Computed properties of Ag5Cu3 (P4/mmm)

This crystal was built from Au5Cu3 (P4/mmm) by replacing Au by Ag.

Method
Structure relaxed by r2SCAN in our DFT code. Relaxed separately: PBEsol (our DFT code) and the machine-learned potential PET-OMAD-S.

Computing times, on virtual CPUs of a shared AMD EPYC server
Method | k-points | One run
r2SCAN (our DFT code) | 14×14×3 | 74 s on 1 CPU
PBEsol (our DFT code) | 14×14×3 | 50 s on 1 CPU
r2SCAN+D3(BJ) (VASP) | 14×14×3 | not given
TM (VASP) | 14×14×3 | not given
HSE06 (our DFT code) | 11×11×3 | 29 s on 8 CPUs
PET-OMAD-S | n/a | under 1 s on 1 CPU
One run is the wall time to compute the 8-atom cell from scratch, at fixed geometry with those k-points, plus any analysis of its bands, orbitals and charges, which differs between methods.

The resistivity is only the part that phonons cause in a perfect, ordered crystal, by the Boltzmann equation with harmonic phonons and no thermal expansion. In tests, half of 74 compounds measured 1.1 to 2 times r2SCAN's value, or 1.2 to 2.1 times PBEsol's, in part from their defects. A quarter measured more, carbides often several times as much, and a few about a third less than was computed. The mean over directions is the inverse of the mean conductivity, and is near a polycrystal's value.

Properties
Property | Method and value
Formation energy (eV/atom) | r2SCAN gives 0.092, PBEsol gives 0.076, PET-OMAD-S gives 0.076
Volume per atom (Å³) | r2SCAN gives 15.12, PBEsol gives 14.71, PET-OMAD-S gives 14.67
Resistivity from phonons at 300 K (mean over directions), in μΩ cm | r2SCAN gives 2.78, PBEsol gives 2.52
Bulk modulus (GPa) | PBEsol gives 133, PET-OMAD-S gives 127

It has no band gap in r2SCAN. It has none in HSE06 either.

Stability
At 0 K, r2SCAN finds no imaginary vibration in a supercell of 400 atoms. In r2SCAN it is unstable against its elements.

Structure
data_Ag5Cu3
_symmetry_space_group_name_H-M 'P4/mmm'
_symmetry_Int_Tables_number 123
_cell_length_a 2.827
_cell_length_b 2.827
_cell_length_c 15.14
_cell_angle_alpha 90
_cell_angle_beta 90
_cell_angle_gamma 90
loop_
_atom_site_label
_atom_site_fract_x
_atom_site_fract_y
_atom_site_fract_z
Cu1 0 0 0
Cu2 0.5 0.5 0.3803
Ag1 0 0 0.5
Ag2 0 0 0.2608
Ag3 0.5 0.5 0.1194